Relaxed structures: SnS2

The crystal structure of SnS2 was changed from octahedral (1T) to R-3m or Fd-3m. The composition was held, and the atoms and the lattice relaxed within each structure's symmetry.

SnS2 (P-3m1), relaxed in LDA (CP2K):
{"group": "P-3m1", "cell": {"a": 3.636, "c": 5.611}, "sites": [["S", "2d", "1/3", "2/3", 0.2602], ["Sn", "1a", 0, 0, 0]]}

SnS2 (R-3m), relaxed in LDA (CP2K):
{"group": "R-3m", "cell": {"a": 3.634, "c": 50.66}, "sites": [["S", "6c", 0, 0, 0.1404], ["S", "6c", 0, 0, 0.2506], ["S", "6c", 0, 0, 0.3622], ["Sn", "3a", 0, 0, 0], ["Sn", "6c", 0, 0, 0.445]]}

SnS2 (Fd-3m), relaxed in r2SCAN+D3(BJ) (our DFT code):
{"group": "Fd-3m", "origin": 2, "cell": {"a": 10.354}, "sites": [["S", "32e", 0.002, 0.002, 0.248], ["Sn", "16c", 0, 0, 0]]}

SnS2 (Fd-3m), relaxed in rVV10 (our DFT code):
{"group": "Fd-3m", "origin": 2, "cell": {"a": 10.531}, "sites": [["S", "32e", 0.0013, 0.0013, 0.2487], ["Sn", "16c", 0, 0, 0]]}
